Computed properties of CoBrI (R3m)

CoBrI was built from NiBrI (R3m; itself made from NiI2 by substitution) by replacing Ni by Co.

How was it computed?
rev-vdW-DF2: plane-wave DFT (VASP), gave the structure

Computing times, on virtual CPUs of a shared server
Method | k-points | One run
rev-vdW-DF2 (VASP) | 11×11×11 | 3.1 min on 12 CPUs
One run is the wall time to compute the 6-atom cell from scratch, at fixed geometry with those k-points, plus any analysis of its bands, orbitals and charges, which differs between methods.

The density of states is a broadened average over interpolated bands, and can be 20% or more from the value at the Fermi level itself. The orbitals' densities at the program's own Fermi level add up to more than the rev-vdW-DF2 density of states. Two such values in three are over 10% too low, and some by half. rev-vdW-DF2 often misses the gap of magnetic compounds like this one. The formation energy's elemental references include the Br2 molecule and the I2 molecule. Bulk CoBrI was computed with one antiparallel order, which can lower its symmetry. At its relaxed geometry under rev-vdW-DF2, the parallel order ends within 15 meV per magnetic atom, so the true order is left open.

Where are the atoms?
{"space_group": "R3m (No. 160, hexagonal axes)", "abc_angstrom": [3.77, 3.77, 18.693], "angles": [90, 90, 120], "sites": [["Co", "3a", 0, 0, 0.0037], ["Br", "3a", 0, 0, 0.7441], ["I", "3a", 0, 0, 0.2522]]}

What does the calculation predict?
Method | Formation energy (eV/atom) | Volume per atom (Å³) | Density of states within 0.4 eV of E_F (states/eV per atom)
rev-vdW-DF2 | −0.368 | 25.57 | 1.30

It has no band gap in rev-vdW-DF2, and the states at the Fermi level are mainly Co d. Local-orbital PBE in the program CP2K has no result, as it didn't converge within the allowed steps.